Relaxed structures: Co4GeSi3

Hydrostatic pressure was applied to Co4GeSi3. The atoms and the lattice relaxed at each pressure.

Co4GeSi3 (R3), at 1.5 GPa, relaxed in PBE (VASP):
{"group": "R3", "cell": {"a": 6.307, "c": 7.784}, "sites": [["Co", "3a", 0, 0, 0.8523], ["Co", "9b", 0.0934, 0.6874, 0.05], ["Ge", "3a", 0, 0, 0.1563], ["Si", "9b", 0.0438, 0.2686, 0.6139]]}

Co4GeSi3 (R3), at 3 GPa, relaxed in PBE (VASP):
{"group": "R3", "cell": {"a": 6.292, "c": 7.766}, "sites": [["Co", "3a", 0, 0, 0.852], ["Co", "9b", 0.0937, 0.6879, 0.0501], ["Ge", "3a", 0, 0, 0.1562], ["Si", "9b", 0.0437, 0.2685, 0.6139]]}

Co4GeSi3 (R3), at 4.5 GPa, relaxed in PBE (VASP):
{"group": "R3", "cell": {"a": 6.278, "c": 7.749}, "sites": [["Co", "3a", 0, 0, 0.8518], ["Co", "9b", 0.094, 0.6883, 0.0501], ["Ge", "3a", 0, 0, 0.1561], ["Si", "9b", 0.0435, 0.2685, 0.6139]]}
